Orthorhombic WRe3Te8 from first principles

WRe3Te8 was built from WMo3Te8 (Imm2; itself made from MoTe2 by substitution) by replacing Mo by Re.

VASP relaxed the cell in rev-vdW-DF2, with PBE PAW potentials (Te, W_sv, Re), a 450 eV cutoff, Gaussian smearing of 0.1 eV.

Computing times, on virtual CPUs of a shared server
Method | k-points | One run
rev-vdW-DF2 (VASP) | 9×9×9 | 4.2 min on 16 CPUs
One run is the wall time to compute the 12-atom cell from scratch, at fixed geometry with those k-points, plus any analysis of its bands, orbitals and charges, which differs between methods.

A machine-learned potential finds that this structure, once disturbed, distorts and gains at least 66 meV per atom. The density of states is a broadened average over interpolated bands, and can be 20% or more from the value at the Fermi level itself.

data_WRe3Te8
_symmetry_space_group_name_H-M 'Imm2'
_symmetry_Int_Tables_number 44
_cell_length_a 3.456
_cell_length_b 27.64
_cell_length_c 6.426
_cell_angle_alpha 90
_cell_angle_beta 90
_cell_angle_gamma 90
loop_
_atom_site_label
_atom_site_fract_x
_atom_site_fract_y
_atom_site_fract_z
Re1 0 0.2493 0.6671
Re2 0 0 0.3869
Te1 0 0.3122 0.3444
Te2 0 0.0718 0.6618
Te3 0 0.1877 0.3395
Te4 0 0.443 0.6544
W1 0 0.5 0.2786

Property | rev-vdW-DF2
Formation energy (eV/atom) | 0.135
Volume per atom (Å³) | 25.57
Density of states within 0.4 eV of E_F (states/eV per atom) | 0.52

It has no band gap in rev-vdW-DF2, and the states at the Fermi level are mainly Re d.

In rev-vdW-DF2 it is unstable against its elements.